Relaxed structures: Ti5Mn4Fe

In Ti5Mn4Fe, a fraction x of the Fe atoms was replaced by Ru. Every composition used one cell of 20 atoms with 2 of these sites, and the atoms and the lattice relaxed.

Ti5Mn4Fe (P4/mmm), spin-polarized, relaxed in r2SCAN (doubtful):
{"group": "P4/mmm", "cell": {"a": 3.017, "c": 15.152}, "sites": [["Fe", "1d", 0.5, 0.5, 0.5], ["Mn", "2h", 0.5, 0.5, 0.1007], ["Mn", "2h", 0.5, 0.5, 0.3009], ["Ti", "1a", 0, 0, 0], ["Ti", "2g", 0, 0, 0.2002], ["Ti", "2g", 0, 0, 0.4033]]}

Ti5Mn4Fe (P4/mmm), spin-polarized, relaxed in PBEsol:
{"group": "P4/mmm", "cell": {"a": 2.939, "c": 14.711}, "sites": [["Fe", "1d", 0.5, 0.5, 0.5], ["Mn", "2h", 0.5, 0.5, 0.1002], ["Mn", "2h", 0.5, 0.5, 0.3008], ["Ti", "1a", 0, 0, 0], ["Ti", "2g", 0, 0, 0.201], ["Ti", "2g", 0, 0, 0.4005]]}

Ti5Mn4Ru (P4/mmm), spin-polarized, relaxed in r2SCAN (doubtful):
{"group": "P4/mmm", "cell": {"a": 3.031, "c": 15.136}, "sites": [["Mn", "2h", 0.5, 0.5, 0.0999], ["Mn", "2h", 0.5, 0.5, 0.2981], ["Ru", "1d", 0.5, 0.5, 0.5], ["Ti", "1a", 0, 0, 0], ["Ti", "2g", 0, 0, 0.2013], ["Ti", "2g", 0, 0, 0.3981]]}

Ti5Mn4Ru (P4/mmm), spin-polarized, relaxed in PBEsol:
{"group": "P4/mmm", "cell": {"a": 2.969, "c": 14.821}, "sites": [["Mn", "2h", 0.5, 0.5, 0.0985], ["Mn", "2h", 0.5, 0.5, 0.2966], ["Ru", "1d", 0.5, 0.5, 0.5], ["Ti", "1a", 0, 0, 0], ["Ti", "2g", 0, 0, 0.1982], ["Ti", "2g", 0, 0, 0.3948]]}
